Crystal record: CdGaNO (Pca21)

The starting structure is a calculated one from the Open Quantum Materials Database.

We optimised the atoms and lattice with plane-wave HSE06 in our DFT code, keeping the symmetry. We then ran LAK (VASP) on the result. For comparison we relaxed it with r2SCAN (our DFT code) and the machine-learned potential SevenNet-l3i5.

Computing times, on virtual CPUs of a shared AMD EPYC server
Method | k-points | One run
HSE06 (our DFT code) | 4×4×5 | 91 s on 4 CPUs
HSE06 (VASP) | 3×3×3 | not given
r2SCAN (our DFT code) | 4×4×5 | 83 s on 1 CPU
LAK (VASP) | 4×4×5 | not given
HISS (our DFT code) | 3×3×3 | 84 s on 2 CPUs
SevenNet-l3i5 | n/a | under 1 s on 1 CPU
One run is the wall time to compute the 16-atom cell from scratch, at fixed geometry with those k-points, plus any analysis of its bands, orbitals and charges, which differs between methods. Semilocal runs correct the energies, forces and stresses of HSE06 (VASP) and HISS (our DFT code) for a coarse k-mesh, and a single run's time leaves them out.

The crystal is orthorhombic, Pca21 (No. 29), with a = 5.809 Å, b = 6.905 Å, c = 5.357 Å. Its sites are N 4a (0.104, 0.595, 0.371); O 4a (0.049, 0.151, 0.427); Ga 4a (0.091, 0.605, 0.011); Cd 4a (0.071, 0.145, 0.003). Cd has 1 N at 2.18 and 3 O at 2.20 to 2.28 Å; Ga has 3 N at 1.93 to 1.94 and 1 O at 1.92 Å.

Band gap (eV): HSE06 gives 1.66, r2SCAN gives 0.87, LAK gives 1.10
Formation energy (eV/atom): HSE06 gives −0.801, r2SCAN gives −0.930, SevenNet-l3i5 gives −0.762
Volume per atom (Å³): HSE06 gives 13.43, r2SCAN gives 13.42, SevenNet-l3i5 gives 13.95
Bulk modulus (GPa): SevenNet-l3i5 gives 132
Harmonic-mean electron mass (m_e): r2SCAN gives 0.141
Harmonic-mean hole mass (m_e): r2SCAN gives 0.41
Shear modulus (GPa): SevenNet-l3i5 gives 47
Debye temperature from elasticity (K): SevenNet-l3i5 gives 381

In HSE06 the gap is direct; the valence edge is mainly N p. SOGGA in the program VASP disagrees on the harmonic-mean hole mass, giving 1.33 m_e. Local-orbital LDA in the program CP2K disagrees on the harmonic-mean hole mass, giving 0.98 m_e.

At 0 K, PBEsol in our DFT code finds no imaginary vibration at the zone centre.